Relaxed structures: TiNiGe

In TiNiGe, one Ti atom in 8 was replaced by Nb, Hf or Ta. All runs used one cell of 24 atoms, in which the atoms and the lattice relaxed.

Nb substituting for Ti in TiNiGe (P4/nmm), 1 in 8, relaxed in r2SCAN:
{"group": "I4mm", "cell": {"a": 7.342, "c": 12.453}, "sites": [["Ge", "2a", 0, 0, 0.1242], ["Ge", "2a", 0, 0, 0.6271], ["Ge", "4b", 0, 0.5, 0.1268], ["Ge", "8c", 0.2484, 0.2484, 0.8737], ["Nb", "2a", 0, 0, 0.3346], ["Ni", "8d", 0, 0.2499, 0.5007], ["Ni", "8d", 0, 0.2509, 0.0001], ["Ti", "2a", 0, 0, 0.8364], ["Ti", "4b", 0, 0.5, 0.3375], ["Ti", "8c", 0.2497, 0.2497, 0.1628]]}

Nb substituting for Ti in TiNiGe (P4/nmm), 1 in 8, relaxed in PBEsol:
{"group": "I4mm", "cell": {"a": 7.292, "c": 12.416}, "sites": [["Ge", "2a", 0, 0, 0.1244], ["Ge", "2a", 0, 0, 0.6275], ["Ge", "4b", 0, 0.5, 0.1272], ["Ge", "8c", 0.2483, 0.2483, 0.8733], ["Nb", "2a", 0, 0, 0.3339], ["Ni", "8d", 0, 0.2499, 0.5007], ["Ni", "8d", 0, 0.2509, 0.0001], ["Ti", "2a", 0, 0, 0.8357], ["Ti", "4b", 0, 0.5, 0.3366], ["Ti", "8c", 0.2496, 0.2496, 0.1636]]}

Nb substituting for Ti in TiNiGe (P4/nmm), 1 in 8, relaxed in r2SCAN+rVV10:
{"group": "I4mm", "cell": {"a": 7.317, "c": 12.429}, "sites": [["Ge", "2a", 0, 0, 0.1241], ["Ge", "2a", 0, 0, 0.6272], ["Ge", "4b", 0, 0.5, 0.1269], ["Ge", "8c", 0.2483, 0.2483, 0.8736], ["Nb", "2a", 0, 0, 0.3343], ["Ni", "8d", 0, 0.2499, 0.5007], ["Ni", "8d", 0, 0.2509, 0.0001], ["Ti", "2a", 0, 0, 0.8362], ["Ti", "4b", 0, 0.5, 0.3372], ["Ti", "8c", 0.2496, 0.2496, 0.1631]]}

Hf substituting for Ti in TiNiGe (P4/nmm), 1 in 8, relaxed in r2SCAN:
{"group": "I4mm", "cell": {"a": 7.369, "c": 12.482}, "sites": [["Ge", "2a", 0, 0, 0.1223], ["Ge", "2a", 0, 0, 0.6262], ["Ge", "4b", 0, 0.5, 0.1284], ["Ge", "8c", 0.2457, 0.2457, 0.8734], ["Hf", "2a", 0, 0, 0.3367], ["Ni", "8d", 0, 0.2518, 0.0004], ["Ni", "8d", 0, 0.252, 0.5005], ["Ti", "2a", 0, 0, 0.8368], ["Ti", "4b", 0, 0.5, 0.3383], ["Ti", "8c", 0.2499, 0.2499, 0.6619]]}

Hf substituting for Ti in TiNiGe (P4/nmm), 1 in 8, relaxed in PBEsol:
{"group": "I4mm", "cell": {"a": 7.321, "c": 12.44}, "sites": [["Ge", "2a", 0, 0, 0.1223], ["Ge", "2a", 0, 0, 0.6265], ["Ge", "4b", 0, 0.5, 0.1287], ["Ge", "8c", 0.2457, 0.2457, 0.8731], ["Hf", "2a", 0, 0, 0.3359], ["Ni", "8d", 0, 0.2518, 0.0004], ["Ni", "8d", 0, 0.252, 0.5005], ["Ti", "2a", 0, 0, 0.836], ["Ti", "4b", 0, 0.5, 0.3376], ["Ti", "8c", 0.2499, 0.2499, 0.6627]]}

Hf substituting for Ti in TiNiGe (P4/nmm), 1 in 8, relaxed in r2SCAN+rVV10:
{"group": "I4mm", "cell": {"a": 7.344, "c": 12.457}, "sites": [["Ge", "2a", 0, 0, 0.1223], ["Ge", "2a", 0, 0, 0.6261], ["Ge", "4b", 0, 0.5, 0.1284], ["Ge", "8c", 0.2457, 0.2457, 0.8734], ["Hf", "2a", 0, 0, 0.3365], ["Ni", "8d", 0, 0.2518, 0.0004], ["Ni", "8d", 0, 0.252, 0.5005], ["Ti", "2a", 0, 0, 0.8364], ["Ti", "4b", 0, 0.5, 0.338], ["Ti", "8c", 0.2499, 0.2499, 0.6622]]}

Ta substituting for Ti in TiNiGe (P4/nmm), 1 in 8, relaxed in r2SCAN:
{"group": "I4mm", "cell": {"a": 7.341, "c": 12.438}, "sites": [["Ge", "2a", 0, 0, 0.125], ["Ge", "2a", 0, 0, 0.6274], ["Ge", "4b", 0, 0.5, 0.1266], ["Ge", "8c", 0.2482, 0.2482, 0.8735], ["Ni", "8d", 0, 0.2492, 0.5002], ["Ni", "8d", 0, 0.2507, 0.0003], ["Ta", "2a", 0, 0, 0.3362], ["Ti", "2a", 0, 0, 0.8365], ["Ti", "4b", 0, 0.5, 0.3372], ["Ti", "8c", 0.2495, 0.2495, 0.1629]]}

Ta substituting for Ti in TiNiGe (P4/nmm), 1 in 8, relaxed in PBEsol:
{"group": "I4mm", "cell": {"a": 7.293, "c": 12.4}, "sites": [["Ge", "2a", 0, 0, 0.1249], ["Ge", "2a", 0, 0, 0.6277], ["Ge", "4b", 0, 0.5, 0.127], ["Ge", "8c", 0.2479, 0.2479, 0.8732], ["Ni", "8d", 0, 0.2493, 0.5002], ["Ni", "8d", 0, 0.2509, 0.0003], ["Ta", "2a", 0, 0, 0.3354], ["Ti", "2a", 0, 0, 0.8358], ["Ti", "4b", 0, 0.5, 0.3364], ["Ti", "8c", 0.2495, 0.2495, 0.1636]]}

Ta substituting for Ti in TiNiGe (P4/nmm), 1 in 8, relaxed in r2SCAN+rVV10:
{"group": "I4mm", "cell": {"a": 7.315, "c": 12.415}, "sites": [["Ge", "2a", 0, 0, 0.1249], ["Ge", "2a", 0, 0, 0.6275], ["Ge", "4b", 0, 0.5, 0.1267], ["Ge", "8c", 0.2481, 0.2481, 0.8735], ["Ni", "8d", 0, 0.2492, 0.5002], ["Ni", "8d", 0, 0.2508, 0.0002], ["Ta", "2a", 0, 0, 0.3358], ["Ti", "2a", 0, 0, 0.8362], ["Ti", "4b", 0, 0.5, 0.3369], ["Ti", "8c", 0.2495, 0.2495, 0.1632]]}
